Relaxed structures: ZrNI

Sheets with different numbers of (001) layers were taken from layered ZrNI, stacked as in the bulk. Indices refer to the conventional cell of the ordered crystal (Pmmn). Each sheet stands free in vacuum, and its atoms and in-plane lattice relaxed.

ZrNI (Pmmn), relaxed in r2SCAN+D3(BJ) (VASP):
{"group": "Pmmn", "origin": 2, "cell": {"a": 3.745, "b": 4.102, "c": 9.486}, "sites": [["I", "2a", 0.25, 0.25, 0.6672], ["N", "2a", 0.25, 0.25, 0.0246], ["Zr", "2b", 0.25, 0.75, 0.0903]]}

ZrNI (Pmmn), relaxed in LDA (SIESTA):
{"group": "Pmmn", "origin": 2, "cell": {"a": 3.708, "b": 4.071, "c": 9.155}, "sites": [["I", "2a", 0.25, 0.25, 0.6597], ["N", "2a", 0.25, 0.25, 0.0255], ["Zr", "2b", 0.25, 0.75, 0.0924]]}

A sheet of ZrNI (Pmmn), 1 layer, relaxed in r2SCAN+D3(BJ) (VASP):
6
Lattice="3.7452 0 0 0 4.1021 0 0 0 19.3021" pbc="T T F"
I 1.873 2.051 6.488
Zr 0 2.051 8.793
N 0 0 9.42
N 1.873 2.051 9.882
Zr 1.873 0 10.509
I 0 0 12.814

A sheet of ZrNI (Pmmn), 1 layer, relaxed in PBE+D3(BJ) (VASP):
6
Lattice="3.7353 0 0 0 4.0999 0 0 0 19.3021" pbc="T T F"
I 1.868 2.05 6.492
Zr 0 2.05 8.794
N 0 0 9.413
N 1.868 2.05 9.889
Zr 1.868 0 10.508
I 0 0 12.81

A sheet of ZrNI (Pmmn), 1 layer, relaxed in LDA (SIESTA):
6
Lattice="3.7055 0 0 0 4.0664 0 0 0 19.3021" pbc="T T F"
I 1.853 2.033 6.537
Zr 0 2.033 8.804
N 0 0 9.418
N 1.853 2.033 9.884
Zr 1.853 0 10.498
I 0 0 12.765

A sheet of ZrNI (Pmmn), 2 layers, relaxed in r2SCAN+D3(BJ) (VASP):
12
Lattice="3.7448 0 0 0 4.1017 0 0 0 28.6686" pbc="T T F"
I 1.872 2.051 6.418
Zr 0 2.051 8.723
N 0 0 9.349
N 1.872 2.051 9.812
Zr 1.872 0 10.438
I 0 0 12.74
I 1.872 2.051 15.929
Zr 0 2.051 18.231
N 0 0 18.856
N 1.872 2.051 19.32
Zr 1.872 0 19.946
I 0 0 22.25

A sheet of ZrNI (Pmmn), 2 layers, relaxed in PBE+D3(BJ) (VASP):
12
Lattice="3.7346 0 0 0 4.1 0 0 0 28.6686" pbc="T T F"
I 1.867 2.05 6.495
Zr 0 2.05 8.797
N 0 0 9.413
N 1.867 2.05 9.893
Zr 1.867 0 10.509
I 0 0 12.806
I 1.867 2.05 15.862
Zr 0 2.05 18.16
N 0 0 18.776
N 1.867 2.05 19.255
Zr 1.867 0 19.872
I 0 0 22.174

A sheet of ZrNI (Pmmn), 2 layers, relaxed in LDA (SIESTA):
12
Lattice="3.7062 0 0 0 4.0684 0 0 0 28.6686" pbc="T T F"
I 1.853 2.034 6.641
Zr 0 2.034 8.908
N 0 0 9.521
N 1.853 2.034 9.988
Zr 1.853 0 10.601
I 0 0 12.871
I 1.853 2.034 15.798
Zr 0 2.034 18.067
N 0 0 18.681
N 1.853 2.034 19.147
Zr 1.853 0 19.761
I 0 0 22.027
